Relaxed structures: Ta2Ga3

Films of Ta2Ga3 with (100) faces were cut to different thicknesses. Each has the bulk's composition, and bare surfaces. Indices refer to the conventional cell of the ordered crystal (P4/m). On the cubic axes of the simpler crystal in which Ga and Ta aren't told apart, (100) is of the type {310}. The in-plane lattice was held at the bulk's, and all atoms relaxed.

The (100) surface of Ta2Ga3 (P4/m), 9.6 Å film, relaxed in PBE (GPAW):
15
Lattice="6.4167 0 0 0 4.0237 0 0 0 21.7004" pbc="T T F"
Ga 2.751 0 6.479
Ta 4.582 2.012 7.039
Ga 0.082 0 7.475
Ta 1.986 2.012 8.433
Ga 3.9 0 8.888
Ta 5.619 2.012 9.596
Ga 1.159 0 10.124
Ga 3.208 2.012 10.85
Ga 5.258 0 11.577
Ta 0.797 2.012 12.104
Ga 2.516 0 12.813
Ta 4.431 2.012 13.268
Ga 6.335 0 14.225
Ta 1.835 2.012 14.662
Ga 3.665 0 15.222

The (100) surface of Ta2Ga3 (P4/m), 16.0 Å film, relaxed in PBE (GPAW):
25
Lattice="6.4167 0 0 0 4.0237 0 0 0 28.0988" pbc="T T F"
Ga 2.684 0 6.479
Ta 4.515 2.012 7.052
Ga 0.024 0 7.452
Ta 1.912 2.012 8.438
Ga 3.842 0 8.868
Ta 5.56 2.012 9.618
Ga 1.1 0 10.14
Ga 3.142 2.012 10.833
Ga 5.217 0 11.514
Ta 0.812 2.012 12.161
Ga 2.532 0 12.888
Ta 4.433 2.012 13.185
Ga 0 0 14.049
Ta 1.984 2.012 14.914
Ga 3.885 0 15.211
Ta 5.605 2.012 15.937
Ga 1.2 0 16.585
Ga 3.275 2.012 17.266
Ga 5.317 0 17.959
Ta 0.857 2.012 18.481
Ga 2.575 0 19.231
Ta 4.504 2.012 19.661
Ga 6.393 0 20.647
Ta 1.902 2.012 21.046
Ga 3.733 0 21.62

The (100) surface of Ta2Ga3 (P4/m), 22.4 Å film, relaxed in PBE (GPAW):
35
Lattice="6.4167 0 0 0 4.0237 0 0 0 34.4971" pbc="T T F"
Ga 2.691 0 6.466
Ta 4.52 2.012 7.038
Ga 0.029 0 7.45
Ta 1.918 2.012 8.419
Ga 3.845 0 8.86
Ta 5.563 2.012 9.603
Ga 1.102 0 10.125
Ga 3.144 2.012 10.824
Ga 5.221 0 11.504
Ta 0.811 2.012 12.134
Ga 2.519 0 12.877
Ta 4.434 2.012 13.173
Ga 6.399 0 14.045
Ta 1.928 2.012 14.916
Ga 3.853 0 15.183
Ta 5.558 2.012 15.963
Ga 1.152 0 16.602
Ga 3.208 2.012 17.249
Ga 5.265 0 17.896
Ta 0.859 2.012 18.534
Ga 2.564 0 19.314
Ta 4.489 2.012 19.581
Ga 0.017 0 20.452
Ta 1.983 2.012 21.324
Ga 3.898 0 21.62
Ta 5.605 2.012 22.364
Ga 1.196 0 22.993
Ga 3.273 2.012 23.674
Ga 5.315 0 24.373
Ta 0.854 2.012 24.894
Ga 2.571 0 25.638
Ta 4.498 2.012 26.078
Ga 6.388 0 27.047
Ta 1.897 2.012 27.459
Ga 3.726 0 28.031
